Relaxed structures: H2GaCl5

In H2GaCl5, every Ga atom was replaced by Al or In. Each began in the structure of H2GaCl5, and the atoms and the lattice relaxed within its symmetry.

H2GaCl5 (P1), relaxed in rVV10 (our DFT code):
8
Lattice="5.1656 0.0201 0.1052 2.586 5.9621 -0.4179 2.6177 0.6862 5.8622" pbc="T T T"
Cl 3.848 4.327 0.297
Ga 5.143 0.127 0.356
Cl 3.744 0.778 1.85
Cl 6.33 3.331 2.741
H 7.288 2.923 3.531
Cl 8.918 5.787 4.065
H 7.888 5.473 4.918
Cl 3.679 2.325 5.013

H2GaCl5 (P1), relaxed in PBEsol+D3(BJ) (GPAW):
8
Lattice="4.9869 -0.0086 0.0992 2.4632 5.9065 -0.3801 2.518 0.7002 5.7775" pbc="T T T"
Ga 4.858 0.101 0.203
Cl 3.719 4.292 0.282
Cl 3.644 0.753 1.845
Cl 6.213 3.336 2.707
H 7.163 2.871 3.497
Cl 8.518 5.719 4.042
Cl 3.588 2.337 4.904
H 7.351 5.364 5.056

H2GaCl5 (P1), relaxed in r2SCAN+D3(BJ)-ATM (our DFT code):
8
Lattice="5.1499 0.0109 0.1297 2.5662 6.0349 -0.465 2.6332 0.6443 6.0253" pbc="T T T"
Cl 3.839 4.443 0.209
Ga 5.094 0.111 0.325
Cl 3.803 0.726 1.887
Cl 6.374 3.367 2.823
H 7.287 2.884 3.6
Cl 8.887 5.817 4.263
Cl 3.647 2.258 5.146
H 7.816 5.517 5.13

H2GaCl5 (P1), relaxed in HSE06+D3(BJ) (our DFT code):
8
Lattice="5.1968 0.0212 0.1164 2.6024 6.0561 -0.4488 2.6435 0.6719 5.9974" pbc="T T T"
Cl 3.868 4.464 0.237
Ga 5.167 0.124 0.344
Cl 3.826 0.744 1.86
Cl 6.396 3.369 2.807
H 7.318 2.93 3.594
Cl 8.986 5.87 4.235
Cl 3.655 2.282 5.116
H 7.948 5.584 5.069

H2GaCl5 (P1), relaxed in LDA (SIESTA):
8
Lattice="4.8699 -0.003 0.066 2.4142 5.734 -0.3594 2.4251 0.7052 5.5783" pbc="T T T"
Ga 4.746 0.101 0.181
Cl 3.637 4.103 0.312
Cl 3.493 0.783 1.76
Cl 6.029 3.271 2.594
H 7.015 2.82 3.417
Cl 8.296 5.581 3.801
Cl 3.518 2.329 4.736
H 7.16 5.193 4.833

H2AlCl5 (P1), relaxed in rVV10 (our DFT code):
8
Lattice="5.156 0.0177 0.1189 2.5779 5.9369 -0.4457 2.628 0.6497 5.8845" pbc="T T T"
Al 5.101 0.11 0.319
Cl 3.833 4.361 0.251
Cl 3.8 0.736 1.846
Cl 6.35 3.314 2.744
H 7.298 2.859 3.519
Cl 8.92 5.747 4.129
Cl 3.648 2.249 5.037
H 7.849 5.44 4.985

H2AlCl5 (P1), relaxed in HSE06+D3(BJ) (our DFT code):
8
Lattice="5.1614 -0.0151 0.1593 2.5393 6.0354 -0.4815 2.6706 0.6001 6.0247" pbc="T T T"
Al 4.987 0.137 0.202
Cl 3.795 4.505 0.216
Cl 3.914 0.663 1.908
Cl 6.522 3.372 2.826
H 7.456 2.737 3.443
Cl 8.95 5.778 4.296
Cl 3.718 2.216 5.191
H 7.513 5.404 5.391

H2InCl5 (P1), relaxed in rVV10 (our DFT code):
8
Lattice="5.1523 -0.0254 0.0594 2.5297 6.1246 -0.3561 2.5524 0.7716 5.8918" pbc="T T T"
Cl 3.869 4.295 0.316
In 5.144 0.123 0.422
Cl 3.521 0.797 1.977
Cl 6.291 3.408 2.713
H 7.296 3.046 3.469
Cl 8.732 5.965 4.04
H 7.738 5.565 4.911
Cl 3.702 2.589 5.037

H2InCl5 (P1), relaxed in PBEsol+D3(BJ) (GPAW):
8
Lattice="5.0427 -0.0248 0.0566 2.4749 6.0441 -0.2688 2.4981 0.8341 5.6982" pbc="T T T"
In 4.939 0.108 0.283
Cl 3.804 4.258 0.347
Cl 3.469 0.805 1.916
Cl 6.26 3.431 2.644
H 7.272 3.066 3.417
Cl 8.497 5.933 3.978
Cl 3.652 2.619 4.856
H 7.412 5.523 4.969

H2InCl5 (P1), relaxed in r2SCAN+D3(BJ)-ATM (our DFT code):
8
Lattice="5.196 -0.019 0.0868 2.5575 6.1888 -0.3843 2.6053 0.7495 6.011" pbc="T T T"
Cl 3.913 4.421 0.26
In 5.146 0.125 0.385
Cl 3.633 0.756 2.016
Cl 6.407 3.429 2.776
H 7.406 3.043 3.502
Cl 8.818 6.011 4.215
Cl 3.721 2.544 5.144
H 7.792 5.639 5.106

H2InCl5 (P1), relaxed in HSE06+D3(BJ) (our DFT code):
8
Lattice="5.2205 -0.0138 0.0818 2.576 6.1895 -0.3812 2.6126 0.7566 5.9997" pbc="T T T"
Cl 3.921 4.432 0.274
In 5.192 0.134 0.4
Cl 3.655 0.759 1.998
Cl 6.413 3.419 2.777
H 7.409 3.051 3.512
Cl 8.878 6.025 4.2
Cl 3.718 2.545 5.124
H 7.874 5.662 5.058

H2InCl5 (P1), relaxed in LDA (SIESTA):
8
Lattice="4.9258 -0.0342 0.0211 2.4084 5.9034 -0.2647 2.3992 0.8254 5.5639" pbc="T T T"
In 4.829 0.094 0.261
Cl 3.717 4.075 0.358
Cl 3.305 0.83 1.846
Cl 6.088 3.377 2.55
H 7.123 3.009 3.362
Cl 8.246 5.8 3.783
Cl 3.577 2.612 4.722
H 7.17 5.34 4.815

H2InCl5 (P1), held on the lattice of H2GaCl5, relaxed in r2SCAN+D3(BJ) (our DFT code):
8
Lattice="5.1379 0.0111 0.1271 2.5607 6.0141 -0.4593 2.6249 0.6465 5.9947" pbc="T T T"
Cl 3.912 4.253 0.222
In 5.096 0.156 0.421
Cl 3.56 0.757 2.037
Cl 6.352 3.345 2.787
H 7.349 2.939 3.503
Cl 8.802 5.79 4.138
H 7.797 5.387 5.034
Cl 3.76 2.43 5.125

H2InCl5 (P1), held on the lattice of H2GaCl5, relaxed in rVV10 (our DFT code):
8
Lattice="5.1651 0.0198 0.1049 2.5855 5.9619 -0.4188 2.6171 0.6854 5.8628" pbc="T T T"
Cl 3.941 4.153 0.286
In 5.16 0.165 0.456
Cl 3.512 0.796 1.995
Cl 6.343 3.334 2.723
H 7.353 2.968 3.47
Cl 8.855 5.789 3.978
H 7.876 5.373 4.856
Cl 3.789 2.486 5.003

H2InCl5 (P1), held on the lattice of H2GaCl5, relaxed in HSE06+D3(BJ) (our DFT code):
8
Lattice="5.1945 0.017 0.1133 2.5968 6.0563 -0.4546 2.6382 0.6665 6.0041" pbc="T T T"
Cl 3.945 4.311 0.228
In 5.171 0.166 0.428
Cl 3.618 0.761 2.018
Cl 6.403 3.352 2.787
H 7.395 2.966 3.517
Cl 8.908 5.853 4.146
H 7.917 5.47 5.007
Cl 3.754 2.446 5.121
